Orthorhombic SrCaTiSnO6 from first principles

This crystal was modelled from Ba2TiSnO6 (Amm2; itself made from BaTiO3 by substitution) by replacing 50% of the Ba by Sr in an ordered pattern, then replacing Ba by Ca.

Structure relaxed by PBEsol in the program Quantum ESPRESSO. Relaxed separately: local-orbital LDA+U (SIESTA; U = 3 eV on Ti 3d) and the machine-learned potential MACE-MPA-0.

Computing times, on virtual CPUs of a shared server
Method | k-points | One run
PBEsol (Quantum ESPRESSO) | 6×4×4 | 1.9 min on 4 CPUs
LDA+U (SIESTA) | 6×4×4 | not given
r2SCAN (VASP) | 6×4×4 | not given
MACE-MPA-0 | n/a | under 1 s on 1 CPU
One run is the wall time to compute the 10-atom cell from scratch, at fixed geometry with those k-points, plus any analysis of its bands, orbitals and charges, which differs between methods.

A machine-learned potential finds that this structure, once disturbed, distorts and gains at least 60 meV per atom.

The crystal is orthorhombic (Pmmm). Its primitive cell in POSCAR format:
SrCaTiSnO6
1.0
0 3.9677 0
5.5793 0 -0.0001
-0.0001 0 -5.5939
O Ti Sn Sr Ca
6 1 1 1 1
Direct
0 0.7099 0.2225
0.5 0.964 0.964
0 0.7099 0.7055
0 0.2181 0.7055
0.5 0.464 0.464
0 0.2181 0.2225
0 0.464 0.464
0 0.964 0.964
0.5 0.464 0.964
0.5 0.964 0.464

Ti has 6 O at 1.93 to 1.98 Å; Sn has 6 O at 1.98 to 2.03 Å.

At 0 K, MACE-MPA-0 finds it unstable, with imaginary vibration at the zone centre (down to 192i cm⁻¹).

Property | PBEsol | LDA+U | MACE-MPA-0
Band gap (eV) | 2.94 | 2.95 | n/a
Formation energy (eV/atom) | −2.724 | n/a | −2.765
Volume per atom (Å³) | 12.38 | 12.26 | 12.79
Harmonic-mean electron mass (m_e) | n/a | 0.407 | n/a
Harmonic-mean hole mass (m_e) | 1.10 | 1.08 | n/a

In PBEsol the gap is indirect; the valence edge is mainly O p; the conduction edge is mainly Ti d.